Tetragonal LaBiV2O8 from first principles

The starting structure is Materials Project mp-1222712.

Method
VASP relaxed the atoms and the lattice in PBE+U, with PBE PAW potentials (O, V_pv, La, Bi), a 520 eV cutoff, Gaussian smearing of 0.05 eV, U = 3.25 eV on V d and 5×5×5 k-points along the computed cell's own vectors. r2SCAN was run once at that geometry, with no U, from the same starting spins. The spins are collinear and spin–orbit coupling is left out, so no moment has an orbital part. An atom's moment is the part within a sphere round it, so the atoms' moments needn't add up to the cell's.

Computing times, on virtual CPUs of a shared Intel Xeon server
Method | k-points | Work | Runs | Total CPU time
PBE+U (VASP) | 5×5×5 | 1 cell of 12 atoms, relaxed | 5 | 1.8 h
r2SCAN (VASP) | 5×5×5 | 1 cell of 12 atoms, fixed geometry | 1 | 15 min
A total includes any relaxation, mostly from another method's geometry, and further runs for band edges, spin states, other properties or references, whose cells and meshes can differ.

The PBE+U formation energy is against the pure elements, each relaxed by the same method but with no U on V. It includes the fitted corrections of Wang et al. (2021) that the Materials Project uses: −0.687 eV for each O and −1.700 eV for each V. In a test on known compounds, such values lay typically 0.05 eV per atom from measured enthalpies, and over 0.18 in one case of ten. It doesn't show whether the crystal is stable against other compounds.

Structure
The crystal is tetragonal (I-4m2). Its 12-atom cell in extended XYZ format, in Å:
12
Lattice="-3.7372 3.7372 3.2773 3.7372 -3.7372 3.2773 3.7372 3.7372 -3.2773" pbc="T T T"
O 1.35 3.737 2.746
O 3.737 2.406 1.129
O 0 1.332 4.407
O -1.35 3.737 2.746
O 2.406 3.737 -1.129
O 0 5.087 0.532
O 0 2.387 0.532
O 1.332 0 2.148
V 0 3.737 1.639
V 0 0 3.277
La 3.737 0 1.639
Bi 0 0 0

Spin moments in μB, in the same order of atoms:
PBE+U: 0.00 0.00 0.00 0.00 0.00 0.00 0.00 0.00 0.00 0.00 0.00 0.00
r2SCAN: 0.00 0.00 0.00 0.00 0.00 0.00 0.00 0.00 0.00 0.00 0.00 0.00

Results
Net spin moment of the 12-atom cell: PBE+U gives 0.00 μB, r2SCAN gives 0.01 μB
Formation energy: PBE+U gives −2.688 eV/atom
Volume: PBE+U gives 15.26 Å³ per atom

In PBE+U the state given has no atom with a moment of 0.1 μB or more, and a gap at the computed k-points. Its spins started with sizes of 3 μB on V. The crystal was first relaxed from a start with parallel spins, and two other patterns of signs were then tried at that geometry. Both ended with much the same moments as the first. An order that wasn't tried may lie lower. The relaxation kept the symmetry of the atoms and their starting spins. Any distortions of under 0.02 Å were then averaged out.